Relaxed structures: YFeCu

Biaxial strain was applied to YFeCu in the (001) plane. Positive strain is tensile. The atoms and the rest of the lattice relaxed, so that the only stress is the imposed one.

YFeCu (Imma), spin-polarized, relaxed in PBE (VASP):
{"group": "Imma", "cell": {"a": 5.071, "b": 5.166, "c": 7.546}, "sites": [["Cu", "4b", 0, 0, 0.5], ["Fe", "4c", 0.25, 0.25, 0.25], ["Y", "4e", 0, 0.25, 0.8789]]}

YFeCu (Imma), -2% biaxial strain in the (001) plane, spin-polarized, relaxed in PBE (VASP):
{"group": "Imma", "cell": {"a": 4.969, "b": 5.063, "c": 7.708}, "sites": [["Cu", "4b", 0, 0, 0.5], ["Fe", "4c", 0.25, 0.25, 0.25], ["Y", "4e", 0, 0.25, 0.8775]]}

YFeCu (Imma), -1% biaxial strain in the (001) plane, spin-polarized, relaxed in PBE (VASP):
{"group": "Imma", "cell": {"a": 5.02, "b": 5.115, "c": 7.625}, "sites": [["Cu", "4b", 0, 0, 0.5], ["Fe", "4c", 0.25, 0.25, 0.25], ["Y", "4e", 0, 0.25, 0.8782]]}

YFeCu (Imma), +1% biaxial strain in the (001) plane, spin-polarized, relaxed in PBE (VASP):
{"group": "Imma", "cell": {"a": 5.122, "b": 5.218, "c": 7.466}, "sites": [["Cu", "4b", 0, 0, 0.5], ["Fe", "4c", 0.25, 0.25, 0.25], ["Y", "4e", 0, 0.25, 0.8796]]}

YFeCu (Imma), +2% biaxial strain in the (001) plane, spin-polarized, relaxed in PBE (VASP):
{"group": "Imma", "cell": {"a": 5.172, "b": 5.27, "c": 7.385}, "sites": [["Cu", "4a", 0, 0, 0], ["Fe", "4c", 0.25, 0.25, 0.25], ["Y", "4e", 0, 0.25, 0.6198]]}

YFeCu (Imma), +2% biaxial strain in the (001) plane, other dimensions held, spin-polarized, relaxed in PBE (VASP):
{"group": "Imma", "cell": {"a": 5.172, "b": 5.27, "c": 7.545}, "sites": [["Cu", "4b", 0, 0, 0.5], ["Fe", "4c", 0.25, 0.25, 0.25], ["Y", "4e", 0, 0.25, 0.8797]]}
